Relaxed structures: FePdNi2N

In FePdNi2N, every Ni atom was replaced by Mg or Mn. Each began in the structure of FePdNi2N, and the atoms and the lattice relaxed within its symmetry.

FePdNi2N (P4/mmm), spin-polarized, relaxed in TM (VASP):
{"group": "P4/mmm", "cell": {"a": 3.765, "c": 3.825}, "sites": [["Fe", "1a", 0, 0, 0], ["N", "1b", 0, 0, 0.5], ["Ni", "2e", 0, 0.5, 0.5], ["Pd", "1c", 0.5, 0.5, 0]]}

FePdMn2N (P4/mmm), spin-polarized, relaxed in TM (VASP) (doubtful):
{"group": "P4/mmm", "cell": {"a": 3.939, "c": 3.846}, "sites": [["Fe", "1a", 0, 0, 0], ["Mn", "2e", 0, 0.5, 0.5], ["N", "1b", 0, 0, 0.5], ["Pd", "1c", 0.5, 0.5, 0]]}
